Relaxed structures: TiO2

In TiO2, a fraction x of the Ti atoms was replaced by Si. Every composition used one cell of 12 atoms with 4 of these sites, and the atoms and the lattice relaxed.

Ti3SiO8 (C222), relaxed in PBEsol (VASP):
{"group": "C222", "cell": {"a": 5.227, "b": 9.348, "c": 5.234}, "sites": [["O", "4g", 0, 0.1917, 0], ["O", "4h", 0, 0.2938, 0.5], ["O", "8l", 0.2416, 0.0345, 0.7611], ["Si", "2a", 0, 0, 0], ["Ti", "2c", 0, 0.5, 0.5], ["Ti", "4k", 0.25, 0.25, 0.7535]]}
